Crystal record: Mn2Ru5Co (P3m1)

Mn2Ru5Co was built from Mn2Fe5Co (P3m1; itself made from MnFe3 by substitution) by replacing Fe by Ru.

Method
r2SCAN: meta-GGA DFT (VASP), gave the structure
PBEsol: plane-wave DFT (VASP), relaxed for itself
SevenNet-l3i5: machine-learned potential, relaxed for itself

Computing times, on virtual CPUs of a shared Intel Xeon server
Method | k-points | One run
r2SCAN (VASP) | 17×17×3 | not given
r2SCAN (GPAW) | 17×17×3 | 71 min on 8 CPUs
PBEsol (VASP) | 17×17×3 | not given
SevenNet-l3i5 | n/a | under 1 s on 1 CPU
PBEsol+DMFT (w2dynamics) | 16×16×2 | not given
One run is the wall time to compute the 8-atom cell from scratch, at fixed geometry with those k-points, plus any analysis of its bands, orbitals and charges, which differs between methods. DMFT's k-points and times are for primitive cells, which can have fewer atoms, and one run covers its bands and all the iterations of its loop.

r2SCAN tends to overstate a metal's moments. The formation energy's elemental references include antiferromagnetic fcc Mn. The spins were started parallel, and another order may lie lower.

Structure
data_Mn2Ru5Co
_symmetry_space_group_name_H-M 'P3m1'
_symmetry_Int_Tables_number 156
_cell_length_a 2.716
_cell_length_b 2.716
_cell_length_c 16.872
_cell_angle_alpha 90
_cell_angle_beta 90
_cell_angle_gamma 120
loop_
_atom_site_label
_atom_site_fract_x
_atom_site_fract_y
_atom_site_fract_z
Mn1 0.6667 0.3333 0.993
Mn2 0.6667 0.3333 0.5024
Ru1 0.6667 0.3333 0.2484
Ru2 0.3333 0.6667 0.1245
Ru3 0.3333 0.6667 0.3723
Ru4 0.6667 0.3333 0.7528
Ru5 0.3333 0.6667 0.6305
Co1 0.3333 0.6667 0.8762

Properties
Property | Method and value
Formation energy (eV/atom) | r2SCAN gives 0.056, PBEsol gives 0.045, SevenNet-l3i5 gives 0.070
Spin moment per atom (μB) | r2SCAN gives 1.04, PBEsol gives 0.07
Volume per atom (Å³) | r2SCAN gives 13.47, PBEsol gives 12.28, SevenNet-l3i5 gives 13.84
Bulk modulus (GPa) | SevenNet-l3i5 gives 214

It has no band gap in r2SCAN, and the states at the Fermi level are mainly Ru d. RPA@PBEsol in the program VASP has no result, as its orbitals don't keep the cell's spin state. Dynamical mean-field theory (PBEsol+DMFT in w2dynamics; U = 7.3 eV and J = 0.88 eV on Co d; U = 6 eV and J = 0.76 eV on Mn d; U = 4.7 eV and J = 0.62 eV on Ru d) describes the paramagnet at 600 K. Such results depend on U and J. The paramagnet is a bad metal, in which d electrons of Mn scatter too strongly to form quasiparticles, so it has no mass enhancement. It has unscreened d moments of up to 3.3 μB.

Stability
At 0 K, SevenNet-l3i5 finds no imaginary vibration at the zone centre. In r2SCAN it is unstable against its elements.